Relaxed structures: GaAlO3

The amount of Ge in GaAlO3 was varied, by putting it in place of one Al atom in cells of 40 and 20 atoms. In each cell the atoms and the lattice relaxed.

Ge substituting for Al in GaAlO3 (R3c), 12.5% Ge, relaxed in PBEsol (VASP):
{"group": "R3", "cell": {"a": 9.857, "c": 13.283}, "sites": [["Al", "3a", 0, 0, 0.1504], ["Al", "9b", 0.1661, 0.8325, 0.4822], ["Al", "9b", 0.1666, 0.8326, 0.9824], ["Ga", "3a", 0, 0, 0.3593], ["Ga", "3a", 0, 0, 0.8602], ["Ga", "9b", 0.0046, 0.5007, 0.8576], ["Ga", "9b", 0.1689, 0.831, 0.6926], ["Ge", "3a", 0, 0, 0.6448], ["O", "9b", 0.0184, 0.8325, 0.5786], ["O", "9b", 0.0188, 0.6763, 0.0791], ["O", "9b", 0.0193, 0.3416, 0.5819], ["O", "9b", 0.0214, 0.1765, 0.0809], ["O", "9b", 0.1564, 0.1453, 0.2469], ["O", "9b", 0.1577, 0.4808, 0.0812], ["O", "9b", 0.158, 0.6762, 0.5809], ["O", "9b", 0.1589, 0.0051, 0.7509]]}

Ge substituting for Al in GaAlO3 (R3c), 25% Ge, spin-polarized, relaxed in PBEsol (VASP):
20
Lattice="-2.4783 4.2926 0 -2.4783 -4.2926 0 2.4783 -1.4309 8.9435" pbc="T T T"
Ga -2.478 -1.431 0.383
O -1.558 -2.919 1.168
O -1.649 0.11 1.168
O -1.749 2.809 1.168
Al 0 0 2.061
Ga -2.478 1.431 2.567
O -0.811 -1.273 3.343
O -3.449 -0.066 3.343
O -0.697 1.339 3.343
Al -2.478 -1.431 4.213
Ga 0 0 4.793
O -1.665 -2.705 5.536
O 0.968 -1.499 5.536
O -1.782 -0.089 5.536
Al 0 -2.862 6.426
Ga -2.478 -1.431 6.964
O -0.704 -4.13 7.755
O -0.747 -1.618 7.755
O -1.028 1.456 7.755
Ge 0 0 8.619
